Relaxed structures: Nb3Mo2Co

In Nb3Mo2Co, a fraction x of the Co atoms was replaced by Ru. Every composition used one cell of 12 atoms with 2 of these sites, and the atoms and the lattice relaxed.

Nb3Mo2Co (P4/mmm), relaxed in HISS:
{"group": "P4/mmm", "cell": {"a": 3.174, "c": 9.349}, "sites": [["Co", "1d", 0.5, 0.5, 0.5], ["Mo", "2h", 0.5, 0.5, 0.1752], ["Nb", "1a", 0, 0, 0], ["Nb", "2g", 0, 0, 0.337]]}

Nb6Mo4CoRu (I4/mmm), spin-polarized, relaxed in PBEsol:
{"group": "I4/mmm", "cell": {"a": 4.488, "c": 18.866}, "sites": [["Co", "2a", 0, 0, 0], ["Mo", "4e", 0, 0, 0.1638], ["Mo", "4e", 0, 0, 0.3353], ["Nb", "4d", 0, 0.5, 0.25], ["Nb", "8g", 0, 0.5, 0.0822], ["Ru", "2b", 0, 0, 0.5]]}

Nb6Mo4CoRu (I4/mmm), spin-polarized, relaxed in r2SCAN+rVV10:
{"group": "I4/mmm", "cell": {"a": 4.516, "c": 18.996}, "sites": [["Co", "2a", 0, 0, 0], ["Mo", "4e", 0, 0, 0.1642], ["Mo", "4e", 0, 0, 0.3351], ["Nb", "4d", 0, 0.5, 0.25], ["Nb", "8g", 0, 0.5, 0.0822], ["Ru", "2b", 0, 0, 0.5]]}

Nb6Mo4CoRu (I4/mmm), spin-polarized, relaxed in HSE06:
{"group": "I4/mmm", "cell": {"a": 4.51, "c": 19.011}, "sites": [["Co", "2a", 0, 0, 0], ["Mo", "4e", 0, 0, 0.1642], ["Mo", "4e", 0, 0, 0.3351], ["Nb", "4d", 0, 0.5, 0.25], ["Nb", "8g", 0, 0.5, 0.0829], ["Ru", "2b", 0, 0, 0.5]]}

Nb6Mo4CoRu (I4/mmm), spin-polarized, relaxed in HISS:
{"group": "I4/mmm", "cell": {"a": 4.507, "c": 18.997}, "sites": [["Co", "2a", 0, 0, 0], ["Mo", "4e", 0, 0, 0.1642], ["Mo", "4e", 0, 0, 0.3352], ["Nb", "4d", 0, 0.5, 0.25], ["Nb", "8g", 0, 0.5, 0.0829], ["Ru", "2b", 0, 0, 0.5]]}

Nb3Mo2Ru (P4/mmm), relaxed in HSE06:
{"group": "P4/mmm", "cell": {"a": 3.181, "c": 9.595}, "sites": [["Mo", "2h", 0.5, 0.5, 0.1697], ["Nb", "1a", 0, 0, 0], ["Nb", "2g", 0, 0, 0.3323], ["Ru", "1d", 0.5, 0.5, 0.5]]}

Nb3Mo2Ru (P4/mmm), relaxed in HISS:
{"group": "P4/mmm", "cell": {"a": 3.175, "c": 9.597}, "sites": [["Mo", "2h", 0.5, 0.5, 0.1699], ["Nb", "1a", 0, 0, 0], ["Nb", "2g", 0, 0, 0.3324], ["Ru", "1d", 0.5, 0.5, 0.5]]}
